Relaxed structures: CoNi2Si6

In CoNi2Si6, every Si atom was replaced by Ge or Sn. Each began in the structure of CoNi2Si6, and the atoms and the lattice relaxed within its symmetry.

CoNi2Si6 (I4/mmm), relaxed in MS2 (GPAW):
{"group": "I4/mmm", "cell": {"a": 3.793, "c": 16.073}, "sites": [["Co", "2a", 0, 0, 0], ["Ni", "4e", 0, 0, 0.3322], ["Si", "4d", 0, 0.5, 0.25], ["Si", "8g", 0, 0.5, 0.0818]]}

CoNi2Ge6 (I4/mmm), relaxed in PBE (VASP):
{"group": "I4/mmm", "cell": {"a": 4.05, "c": 17.156}, "sites": [["Co", "2a", 0, 0, 0], ["Ge", "4d", 0, 0.5, 0.25], ["Ge", "8g", 0, 0.5, 0.0815], ["Ni", "4e", 0, 0, 0.3331]]}

CoNi2Ge6 (I4/mmm), relaxed in MS2 (GPAW):
{"group": "I4/mmm", "cell": {"a": 3.982, "c": 16.811}, "sites": [["Co", "2a", 0, 0, 0], ["Ge", "4d", 0, 0.5, 0.25], ["Ge", "8g", 0, 0.5, 0.082], ["Ni", "4e", 0, 0, 0.3326]]}

CoNi2Sn6 (I4/mmm), relaxed in PBE (VASP):
{"group": "I4/mmm", "cell": {"a": 4.433, "c": 18.764}, "sites": [["Co", "2a", 0, 0, 0], ["Ni", "4e", 0, 0, 0.3328], ["Sn", "4d", 0, 0.5, 0.25], ["Sn", "8g", 0, 0.5, 0.082]]}

CoNi2Ge6 (I4/mmm), held on the lattice of CoNi2Si6, relaxed in PBE (VASP):
{"group": "I4/mmm", "cell": {"a": 3.824, "c": 16.134}, "sites": [["Co", "2a", 0, 0, 0], ["Ge", "4d", 0, 0.5, 0.25], ["Ge", "8g", 0, 0.5, 0.0822], ["Ni", "4e", 0, 0, 0.3328]]}

CoNi2Ge6 (I4/mmm), held on the lattice of CoNi2Si6, relaxed in MS2 (GPAW):
{"group": "I4/mmm", "cell": {"a": 3.793, "c": 16.074}, "sites": [["Co", "2a", 0, 0, 0], ["Ge", "4d", 0, 0.5, 0.25], ["Ge", "8g", 0, 0.5, 0.0824], ["Ni", "4e", 0, 0, 0.3325]]}
